Relaxed structures: NbNi2Al3

In NbNi2Al3, a fraction x of the Ni atoms was replaced by Rh. Every composition used one cell of 12 atoms with 4 of these sites, and the atoms and the lattice relaxed.

NbNi2Al3 (P4/mmm), relaxed in LDA (VASP):
{"group": "P4/mmm", "cell": {"a": 2.838, "c": 9.654}, "sites": [["Al", "1d", 0.5, 0.5, 0.5], ["Al", "2h", 0.5, 0.5, 0.2076], ["Nb", "1a", 0, 0, 0], ["Ni", "2g", 0, 0, 0.3518]]}

NbNi2Al3 (P4/mmm), relaxed in r2SCAN-L (VASP):
{"group": "P4/mmm", "cell": {"a": 2.866, "c": 9.752}, "sites": [["Al", "1d", 0.5, 0.5, 0.5], ["Al", "2h", 0.5, 0.5, 0.2071], ["Nb", "1a", 0, 0, 0], ["Ni", "2g", 0, 0, 0.3517]]}

NbNi2Al3 (P4/mmm), relaxed in r2SCAN+rVV10 (our DFT code):
{"group": "P4/mmm", "cell": {"a": 2.858, "c": 9.74}, "sites": [["Al", "1d", 0.5, 0.5, 0.5], ["Al", "2h", 0.5, 0.5, 0.2079], ["Nb", "1a", 0, 0, 0], ["Ni", "2g", 0, 0, 0.352]]}

NbNi2Al3 (P4/mmm), relaxed in HSE06 (our DFT code):
{"group": "P4/mmm", "cell": {"a": 2.856, "c": 9.786}, "sites": [["Al", "1d", 0.5, 0.5, 0.5], ["Al", "2h", 0.5, 0.5, 0.2076], ["Nb", "1a", 0, 0, 0], ["Ni", "2g", 0, 0, 0.3509]]}

Nb2Ni3RhAl6 (I4mm), relaxed in PBEsol (our DFT code):
{"group": "I4mm", "cell": {"a": 4.07, "c": 19.585}, "sites": [["Al", "4b", 0, 0.5, 0.1002], ["Al", "4b", 0, 0.5, 0.2526], ["Al", "4b", 0, 0.5, 0.3969], ["Nb", "2a", 0, 0, 0.4986], ["Nb", "2a", 0, 0, 0.9999], ["Ni", "2a", 0, 0, 0.325], ["Ni", "2a", 0, 0, 0.6759], ["Ni", "2a", 0, 0, 0.8259], ["Rh", "2a", 0, 0, 0.1752]]}

NbNiRhAl3 (I4/mmm), relaxed in PBEsol (our DFT code):
{"group": "I4/mmm", "cell": {"a": 4.109, "c": 19.621}, "sites": [["Al", "4d", 0, 0.5, 0.25], ["Al", "8g", 0, 0.5, 0.1001], ["Nb", "2a", 0, 0, 0], ["Nb", "2b", 0, 0, 0.5], ["Ni", "4e", 0, 0, 0.3248], ["Rh", "4e", 0, 0, 0.174]]}

NbNiRhAl3 (I4/mmm), relaxed in LDA (VASP):
{"group": "I4/mmm", "cell": {"a": 4.087, "c": 19.481}, "sites": [["Al", "4d", 0, 0.5, 0.25], ["Al", "8g", 0, 0.5, 0.1004], ["Nb", "2a", 0, 0, 0], ["Nb", "2b", 0, 0, 0.5], ["Ni", "4e", 0, 0, 0.3247], ["Rh", "4e", 0, 0, 0.1741]]}

NbNiRhAl3 (I4/mmm), relaxed in r2SCAN-L (VASP):
{"group": "I4/mmm", "cell": {"a": 4.133, "c": 19.643}, "sites": [["Al", "4d", 0, 0.5, 0.25], ["Al", "8g", 0, 0.5, 0.1002], ["Nb", "2a", 0, 0, 0], ["Nb", "2b", 0, 0, 0.5], ["Ni", "4e", 0, 0, 0.325], ["Rh", "4e", 0, 0, 0.1742]]}

NbNiRhAl3 (I4/mmm), relaxed in r2SCAN+rVV10 (our DFT code):
{"group": "I4/mmm", "cell": {"a": 4.118, "c": 19.595}, "sites": [["Al", "4d", 0, 0.5, 0.25], ["Al", "8g", 0, 0.5, 0.1007], ["Nb", "2a", 0, 0, 0], ["Nb", "2b", 0, 0, 0.5], ["Ni", "4e", 0, 0, 0.3248], ["Rh", "4e", 0, 0, 0.1744]]}

NbNiRhAl3 (I4/mmm), relaxed in HSE06 (our DFT code):
{"group": "I4/mmm", "cell": {"a": 4.124, "c": 19.539}, "sites": [["Al", "4d", 0, 0.5, 0.25], ["Al", "8g", 0, 0.5, 0.1005], ["Nb", "2a", 0, 0, 0], ["Nb", "2b", 0, 0, 0.5], ["Ni", "4e", 0, 0, 0.3246], ["Rh", "4e", 0, 0, 0.1744]]}

Nb2NiRh3Al6 (I4mm), relaxed in PBEsol (our DFT code):
{"group": "I4mm", "cell": {"a": 4.132, "c": 19.693}, "sites": [["Al", "4b", 0, 0.5, 0.0981], ["Al", "4b", 0, 0.5, 0.2516], ["Al", "4b", 0, 0.5, 0.4001], ["Nb", "2a", 0, 0, 0.0006], ["Nb", "2a", 0, 0, 0.4981], ["Ni", "2a", 0, 0, 0.8263], ["Rh", "2a", 0, 0, 0.1744], ["Rh", "2a", 0, 0, 0.3265], ["Rh", "2a", 0, 0, 0.6744]]}
